Crystal record: Ca2Sc2O5 (P4/mmm)

Ca2Sc2O5 was built from Ba2Sc2O5 (P4/mmm) by replacing Ba by Ca.

VASP relaxed the cell in HSE06, with PBE PAW potentials (O, Ca_sv, Sc_sv), a 520 eV cutoff, Gaussian smearing of 0.02 eV, 25% exact exchange screened at 0.2 1/Å, and energies, forces and stresses corrected to twice the k-points along each axis by r2SCAN's change. A copy was also relaxed with r2SCAN (VASP), the machine-learned potential SevenNet-0 and r2SCAN+rVV10 (VASP).

Computing times, on virtual CPUs of a shared Intel Xeon server
Method | k-points | One run
HSE06 (VASP) | 4×4×2 | 3.3 min on 16 CPUs
r2SCAN (VASP) | 6×6×3 | 2.1 min on 1 CPU
r2SCAN+rVV10 (VASP) | 6×6×3 | 3.2 min on 1 CPU
mBEEF (VASP) | 6×6×3 | 2.9 min on 1 CPU
MN12-SX (VASP) | 4×4×2 | 4.8 min on 8 CPUs
HSE06+BSE (VASP) | 6×6×3 | 9.2 min on 16 CPUs
SevenNet-0 | n/a | under 1 s on 1 CPU
One run is the wall time to compute the 9-atom cell from scratch, at fixed geometry with those k-points, plus any analysis of its bands, orbitals and charges, which differs between methods. Semilocal runs correct the energies, forces and stresses of HSE06 (VASP) for a coarse k-mesh, and a single run's time leaves them out. The time of a method with +BSE in its name includes its semilocal bands and screening, but not the run whose gap it borrows.

A machine-learned potential finds that this structure, once disturbed, distorts and gains at least 80 meV per atom. The HSE06 k-mesh is coarse, which can put its gap about 0.05 eV off.

The crystal is tetragonal (P4/mmm). Its primitive cell in fractional coordinates:
a, b, c = 4.007, 4.007, 7.625 Å; α, β, γ = 90°, 90°, 90°
O 0.5 0.5 0
O 0 0.5 0.302
O 0 0.5 0.698
O 0.5 0 0.302
O 0.5 0 0.698
Sc 0.5 0.5 0.2568
Sc 0.5 0.5 0.7432
Ca 0 0 0
Ca 0 0 0.5

Sc has 5 O at 1.96 to 2.03 Å.

Band gap (eV): HSE06 gives 3.83, r2SCAN gives 2.77, r2SCAN+rVV10 gives 2.73
Formation energy (eV/atom): HSE06 gives −3.230, r2SCAN gives −3.381, SevenNet-0 gives −3.142
Volume per atom (Å³): HSE06 gives 13.61, r2SCAN gives 13.62, SevenNet-0 gives 13.87, r2SCAN+rVV10 gives 13.50
Harmonic-mean electron mass (m_e): HSE06 gives 0.768, r2SCAN gives 0.773, r2SCAN+rVV10 gives 0.768

In HSE06 the gap is direct; the valence edge is mainly O p; the conduction edge is mainly Sc d and Ca d. Excitons were added by the Bethe-Salpeter equation (HSE06+BSE, in VASP), on r2SCAN bands moved rigidly to the gap of HSE06. The equation's k-mesh and limited bands can put its refractive index 5% off, or 10% near the absorption edge. HSE06's gap is often 1 to 3 eV too narrow in a wide-gap crystal, and about 1 eV in a thin film, which puts the excitons too low by as much, and an index up to 15% too high. In HSE06+BSE, the mean refractive index at 589 nm is 2.08.

At 0 K, SevenNet-0 finds it unstable against strain.